TiBr2Cl (P1)

This crystal was modelled from ScBr3 (R-3) by replacing 33.3% of the Br by Cl in an ordered pattern, then replacing Sc by Ti.

Method
Structure relaxed by r2SCAN+D3(BJ) in our DFT code. Relaxed separately: the hybrid HSE06+D3(BJ) (our DFT code).

Computing times, on virtual CPUs of a shared AMD EPYC server
Method | k-points | One run
r2SCAN+D3(BJ) (our DFT code) | 7×7×7 | 2.4 min on 6 CPUs
r2SCAN (our DFT code) | 7×7×7 | 3.4 min on 2 CPUs
HLE17 (VASP) | 7×7×7 | not given
HSE06+D3(BJ) (our DFT code) | 3×3×3 | 2.5 min on 2 CPUs
One run is the wall time to compute the 8-atom cell from scratch, at fixed geometry with those k-points, plus any analysis of its bands, orbitals and charges, which differs between methods. Semilocal runs correct the energies, forces and stresses of HSE06+D3(BJ) (our DFT code) for a coarse k-mesh, and a single run's time leaves them out.

The formation energy's elemental references include the Br2 molecule. HSE06+D3(BJ) (our DFT code): In tests on layered crystals, this functional made a layer's own lattice about 1% too small, and put the layers about 3% too close. The HSE06+D3(BJ) k-mesh is coarse, which can put its gap about 0.05 eV off. Bulk TiBr2Cl was computed with parallel spins. At its relaxed geometry under rVV10, the lower of two antiparallel starts ends within 15 meV per magnetic atom, so the true order is left open.

Structure
{"space_group": "P1 (No. 1)", "abc_angstrom": [6.244, 6.296, 7.153], "angles": [115.91, 90.26, 119.51], "sites": [["Ti", "1a", 0.8258, 0.6726, 0.5001], ["Ti", "1a", 0.1764, 0.3346, 0.5007], ["Br", "1a", 0.9266, 0.1661, 0.7478], ["Br", "1a", 0.0809, 0.8449, 0.2555], ["Cl", "1a", 0.2157, 0.7851, 0.709], ["Br", "1a", 0.7598, 0.183, 0.2573], ["Br", "1a", 0.584, 0.5103, 0.7529], ["Cl", "1a", 0.4308, 0.5033, 0.2767]]}

Properties
Property | Method and value
Band gap (eV) | r2SCAN+D3(BJ) gives 0.35, HSE06+D3(BJ) gives 2.29
Formation energy (eV/atom) | r2SCAN+D3(BJ) gives −1.743, HSE06+D3(BJ) gives −1.749
Spin moment per atom (μB) | r2SCAN+D3(BJ) gives 0.25, HSE06+D3(BJ) gives 0.25
Volume per atom (Å³) | r2SCAN+D3(BJ) gives 26.41, HSE06+D3(BJ) gives 26.16

In r2SCAN+D3(BJ) the valence edge is mainly Ti d and Br p; the conduction edge is mainly Ti d. Local-orbital LDA in the program CP2K has no result, as it didn't converge within the allowed steps.

Stability
At 0 K, r2SCAN+D3(BJ) finds no imaginary vibration at the zone centre.